Relaxed structures: BaSrSb4O12

One point defect at a time was put into BaSrSb4O12: O vacancy (site 3 of 4); Sb vacancy (site 2 of 2). The perfect cell has 36 atoms. Its lattice was held, and the atoms relaxed.

BaSrSb4O12 (P2/m), relaxed in PBE (VASP):
{"group": "P2/m", "cell": {"a": 5.374, "b": 9.311, "c": 5.676, "beta": 90.06}, "sites": [["Ba", "1a", 0, 0, 0], ["O", "2m", 0.3893, 0, 0.7005], ["O", "2n", 0.124, 0.5, 0.3003], ["O", "4o", 0.1912, 0.1933, 0.3034], ["O", "4o", 0.31, 0.3115, 0.7028], ["Sb", "2k", 0, 0.3351, 0.5], ["Sb", "2l", 0.5, 0.1684, 0.5], ["Sr", "1e", 0.5, 0.5, 0]]}

A neutral O vacancy (site 3 of 4) in BaSrSb4O12 (P2/m), 36-atom cell, relaxed in PBE (VASP):
35
Lattice="-5.371 0 5.6731 5.3772 0 5.6791 0 9.3113 0" pbc="T T T"
O -1.022 1.768 1.706
O -0.674 4.662 1.695
O -1.044 7.514 1.737
Sb -2.672 1.554 2.822
Sb 0.011 3.107 2.824
Sb 0.01 6.187 2.833
Sb -2.692 7.732 2.873
Sb 2.695 7.782 2.891
O -1.694 2.921 3.945
O 0.998 1.817 3.981
O 0.687 4.654 3.954
O 3.673 6.344 3.984
O -1.66 6.396 3.997
O 1.035 7.473 3.99
O -2.13 9.309 4.013
O 3.331 9.262 4.082
Sr -2.735 4.621 5.671
Ba -5.24 9.283 5.72
Ba 0.027 9.272 5.657
Sr 2.602 4.837 5.762
O -0.994 1.835 7.187
O 1.734 2.917 7.304
O -0.653 4.689 7.294
O -3.718 2.915 7.354
O 1.65 6.413 7.394
O -3.71 6.484 7.351
O -1.015 7.536 7.449
O 2.079 9.287 7.405
O -3.228 0.08 7.484
Sb 0.031 3.081 8.324
Sb -0.032 6.173 8.528
Sb -2.584 1.649 8.613
O 0.986 1.778 9.542
O 0.558 4.567 9.618
O 1.038 7.428 9.682

A neutral Sb vacancy (site 2 of 2) in BaSrSb4O12 (P2/m), 36-atom cell, spin-polarized, relaxed in PBE (VASP):
35
Lattice="-5.371 0 5.6731 5.3772 0 5.6791 0 9.3113 0" pbc="T T T"
O -1.065 7.445 1.684
O -0.976 1.742 1.824
O -0.692 4.594 1.773
Sb -0.01 6.181 2.844
Sb -2.662 1.544 2.875
Sb 0.074 3.07 2.921
O 3.187 0.193 3.587
O 1.009 7.575 3.892
O 0.649 4.682 4.032
O -1.677 6.405 3.985
O 3.682 6.533 4.009
O -2.058 9.267 3.957
O 1.121 1.896 4.133
O -1.609 2.843 4.073
O 4.019 3.121 4.396
Ba 5.085 0.068 5.579
Ba -0.083 0.044 5.723
Sr -2.588 4.679 5.685
Sr 2.614 4.696 5.732
O -3.369 8.996 6.982
O -3.918 3.17 7.175
O -1.033 7.423 7.336
O 1.674 2.898 7.434
O -3.715 6.319 7.363
O 1.641 6.378 7.4
O 2.126 9.308 7.352
O -0.683 4.604 7.464
O -1.094 1.757 7.58
Sb -2.723 7.767 8.393
Sb 2.674 7.731 8.511
Sb -0.011 3.064 8.6
Sb -0.027 6.185 8.553
O 0.998 7.554 9.617
O 1.078 1.747 9.676
O 0.687 4.662 9.701
